Orthorhombic PbTaNO2 from first principles

This crystal was modelled from SrTaNO2 (Ima2) by replacing Sr by Ba, then replacing Ba by Pb.

The geometry is from HSE06 (VASP, 520 eV cutoff) under symmetry constraints. Single-point runs followed with MGGAC (VASP). Values from r2SCAN (VASP) and the machine-learned potential SevenNet-0 follow a separate relaxation.

Computing times, on virtual CPUs of a shared Intel Xeon server
Method | k-points | One run
HSE06 (VASP) | 3×3×3 | 9.6 min on 16 CPUs
r2SCAN (VASP) | 6×6×6 | 5.4 min on 2 CPUs
MGGAC (VASP) | 6×6×6 | 3.3 min on 2 CPUs
mBJ (VASP) | 6×6×6 | 12 min on 1 CPU
revM06 (VASP) | 3×3×3 | 7.1 min on 16 CPUs
SevenNet-0 | n/a | under 1 s on 1 CPU
One run is the wall time to compute the 10-atom cell from scratch, at fixed geometry with those k-points, plus any analysis of its bands, orbitals and charges, which differs between methods. Semilocal runs correct the energies, forces and stresses of HSE06 (VASP) for a coarse k-mesh, and a single run's time leaves them out.

A machine-learned potential finds that this structure, once disturbed, distorts and gains at least 26 meV per atom. Spin-orbit coupling is left out of the properties listed below, though the crystal holds Pb. MGGAC is a meta-GGA whose exchange comes from a model hole and depends on the kinetic energy density alone. The HSE06 k-mesh is coarse, which can put its gap about 0.05 eV off.

The crystal is orthorhombic, Imma (No. 74), with a = 5.767 Å, b = 7.981 Å, c = 5.781 Å. Its sites are N 4d (1/4, 1/4, 3/4); O 4c (1/4, 1/4, 1/4), 4b (0, 0, 1/2); Pb 4a (0, 0, 0); Ta 4e (0, 1/4, 0.517). Ta has 2 N at 1.97 and 4 O at 2.00 to 2.11 Å.

At 0 K, SevenNet-0 finds it unstable, with imaginary vibration at the zone centre (down to 131i cm⁻¹).

Property | HSE06 | r2SCAN | SevenNet-0 | MGGAC
Band gap (eV) | 1.79 | 1.22 | n/a | 1.34
Formation energy (eV/atom) | −1.627 | −1.806 | −1.610 | n/a
Volume per atom (Å³) | 13.31 | 13.42 | 13.69 | n/a
Bulk modulus (GPa) | n/a | n/a | 185 | n/a
Harmonic-mean hole mass (m_e) | 0.37 | 0.37 | n/a | n/a

In HSE06 the conduction edge is mainly Ta d. revM06 typically makes a semiconductor's gap 1.3 eV too wide. The hybrid revM06 in the program VASP disagrees on the band gap, giving 3.54 eV.